RbKPb2Sb2 (P3m1)

RbKPb2Sb2 was built from RbKPb2As2 (P3m1) by replacing As by Sb.

Our DFT code relaxed the cell in HSE06, with our DFT code's soft PAW datasets, plane waves to 420 eV, Gaussian smearing of 0.02 eV. That geometry also served for LDA+SOC (VASP). A copy was also relaxed with r2SCAN (our DFT code) and r2SCAN+SOC (our DFT code).

Computing times, on virtual CPUs of a shared AMD EPYC server
Method | k-points | One run
HSE06 (our DFT code) | 7×7×2 | 98 s on 2 CPUs
r2SCAN (our DFT code) | 7×7×2 | 38 s on 1 CPU
LDA+SOC (VASP) | 7×7×2 | not given
MGGAC (VASP) | 7×7×2 | not given
r2SCAN+SOC (our DFT code) | 7×7×2 | 57 s on 1 CPU
M06-SX (VASP) | 4×4×1 | not given
One run is the wall time to compute the 6-atom cell from scratch, at fixed geometry with those k-points, plus any analysis of its bands, orbitals and charges, which differs between methods.

The crystal is trigonal (P3m1). Its primitive cell in POSCAR format:
RbKPb2Sb2
1.0
4.5743 0 0
-2.2872 3.9615 0
0 0 13.1707
K Sb Rb Pb
1 2 1 2
Direct
0.3333 0.6667 0.5088
0 0 0.3331
0.3333 0.6667 0.82
0 0 0.0079
0.6667 0.3333 0.2247
0.6667 0.3333 0.7118

Property | Method and value
Band gap (eV) | HSE06 gives 0.59, r2SCAN gives 0.54, r2SCAN+SOC gives 0.22, LDA+SOC gives 0.00
Formation energy (eV/atom) | HSE06 gives −0.359, r2SCAN gives −0.441, r2SCAN+SOC gives −0.434
Volume per atom (Å³) | HSE06 gives 39.78, r2SCAN gives 39.59, r2SCAN+SOC gives 39.46
Harmonic-mean electron mass (m_e) | HSE06 gives 0.341
Harmonic-mean hole mass (m_e) | HSE06 gives 0.31, r2SCAN gives 0.33

In HSE06 the gap is indirect. MGGAC in the program VASP disagrees on the harmonic-mean electron mass, giving 0.188 m_e. PBEsol in our DFT code disagrees on the harmonic-mean electron mass, giving 0.224 m_e.

At 0 K, PBEsol in our DFT code finds no imaginary vibration at the zone centre.